Relaxed structures: LuWAs3

Hydrostatic pressure was applied to LuWAs3. The atoms and the lattice relaxed at each pressure.

LuWAs3 (R-3c), at 2 GPa, relaxed in PBEsol (VASP):
{"group": "R-3c", "cell": {"a": 7.151, "c": 13.757}, "sites": [["As", "18e", 0, 0.3898, 0.25], ["Lu", "6a", 0, 0, 0.25], ["W", "6b", 0, 0, 0]]}

LuWAs3 (R-3c), at 4 GPa, relaxed in PBEsol (VASP):
{"group": "R-3c", "cell": {"a": 7.135, "c": 13.57}, "sites": [["As", "18e", 0, 0.389, 0.25], ["Lu", "6a", 0, 0, 0.25], ["W", "6b", 0, 0, 0]]}

LuWAs3 (R-3c), at 8 GPa, relaxed in PBEsol (VASP):
{"group": "R-3c", "cell": {"a": 7.106, "c": 13.237}, "sites": [["As", "18e", 0, 0.3876, 0.25], ["Lu", "6a", 0, 0, 0.25], ["W", "6b", 0, 0, 0]]}
